BaZrTe3 (Cmmm)

This crystal was modelled from BaHfS3 (Cmmm) by replacing Hf by Zr, then replacing S by Te.

How was it computed?
We optimised the atoms and lattice with plane-wave r2SCAN, keeping the symmetry. For comparison we relaxed it with PBEsol, the machine-learned potential MACE-MPA-0 and r2SCAN+D3(BJ).

Computing times, on virtual CPUs of a shared AMD EPYC server
Method | k-points | One run
r2SCAN | 5×5×7 | 1.7 min on 1 CPU
PBEsol | 5×5×7 | 70 s on 1 CPU
r2SCAN+D3(BJ) | 5×5×7 | 71 s on 1 CPU
HSE06 | 5×5×7 | 1.7 min on 12 CPUs
MACE-MPA-0 | n/a | under 1 s on 1 CPU
One run is the wall time to compute the 10-atom cell from scratch, at fixed geometry with those k-points, plus any analysis of its bands, orbitals and charges, which differs between methods.

A machine-learned potential finds that this structure, once disturbed, distorts and gains at least 22 meV per atom. The density of states is a broadened average over interpolated bands, and can be 20% or more from the value at the Fermi level itself.

Where are the atoms?
The crystal is orthorhombic, Cmmm (No. 65), with a = 7.829 Å, b = 16.502 Å, c = 5.635 Å. Its sites are Te 4f (1/4, 1/4, 1/2), 4h (0.231, 0, 1/2), 4i (0, 0.3736, 0); Ba 4i (0, 0.1591, 0); Zr 4j (0, 0.3816, 1/2).

What does the calculation predict?
Property | Method and value
Formation energy (eV/atom) | r2SCAN gives −1.348, PBEsol gives −1.113, MACE-MPA-0 gives −1.144, r2SCAN+D3(BJ) gives −1.341
Volume per atom (Å³) | r2SCAN gives 36.40, PBEsol gives 34.31, MACE-MPA-0 gives 35.50, r2SCAN+D3(BJ) gives 35.55
Density of states at E_F (states/eV per atom) | r2SCAN gives 0.06, PBEsol gives 0.19, r2SCAN+D3(BJ) gives 0.08
Highest phonon at Γ (cm⁻¹) | r2SCAN gives 191, PBEsol gives 196, MACE-MPA-0 gives 173

It has no band gap in r2SCAN, and the states at the Fermi level are mainly Te p and Zr d.

What is known of its stability?
At 0 K, r2SCAN finds it unstable, with imaginary vibration at the zone centre (down to 36i cm⁻¹).